Crystal record: Sn3SiS8 (C2)

This crystal was modelled from GeS2 (I-42d) by replacing Ge by Sn, then replacing 25% of the Sn by Si in an ordered pattern.

Method
The geometry is from PBE (GPAW, 550 eV cutoff) under symmetry constraints. Single-point runs followed with the hybrid HSE06 (VASP). Values from the machine-learned potential PET-OMAD-S follow a separate relaxation.

Computing times, on virtual CPUs of a shared server
Method | k-points | One run
PBE (GPAW) | 4×4×3 | 2.4 min on 4 CPUs
r2SCAN (VASP) | 4×4×3 | not given
HSE06 (VASP) | 2×2×2 | not given
PET-OMAD-S | n/a | under 1 s on 1 CPU
One run is the wall time to compute the 12-atom cell from scratch, at fixed geometry with those k-points, plus any analysis of its bands, orbitals and charges, which differs between methods.

The formation energy's elemental references include the S8 molecule.

Structure
The crystal is monoclinic (C2). Its primitive cell in extended XYZ format, in Å:
12
Lattice="-2.9935 2.9985 4.7468 2.9935 -2.9985 4.7468 6.0344 6.0444 0" pbc="T T T"
S 1.523 1.51 3.64
S 4.699 4.776 8.307
S 7.709 4.35 5.759
S 1.594 4.556 6.04
S 1.335 1.269 8.307
S 4.512 4.534 3.64
S 4.44 1.488 6.04
S -1.675 1.694 5.759
Si 0 0 9.418
Sn 3.017 3.022 4.81
Sn -0.023 2.879 2.367
Sn 6.058 3.166 2.367

Stability
At 0 K, PET-OMAD-S finds no imaginary vibration in a supercell of 48 atoms. Its PBE energy of mixing from SnS2 and SiS2 in the I-42d structure is −6 meV/atom.

Properties
Property | Method and value
Band gap (eV) | PBE gives 2.07, HSE06 gives 3.16
Formation energy (eV/atom) | PBE gives −0.412, PET-OMAD-S gives −0.410
Volume per atom (Å³) | PBE gives 28.63, PET-OMAD-S gives 26.31
Bulk modulus (GPa) | PET-OMAD-S gives 14

In PBE the gap is nearly direct in this ordered cell; the valence edge is mainly S p; the conduction edge is mainly S p and Sn s. Local-orbital revPBE in the program SIESTA disagrees on the volume per atom, giving 30.84 Å³.